Relaxed structures: ZrSSe

In ZrSSe, every Zr atom was replaced by Ti, Sn or Hf. Each began in the structure of ZrSSe, and the atoms and the lattice relaxed within its symmetry.

TiSSe (P3m1), held on the lattice of ZrSSe, relaxed in PBE+D3(BJ) (GPAW):
{"group": "P3m1", "cell": {"a": 3.68, "c": 5.868}, "sites": [["S", "1b", "1/3", "2/3", 0.2281], ["Se", "1c", "2/3", "1/3", 0.7542], ["Ti", "1a", 0, 0, 0.0176]]}
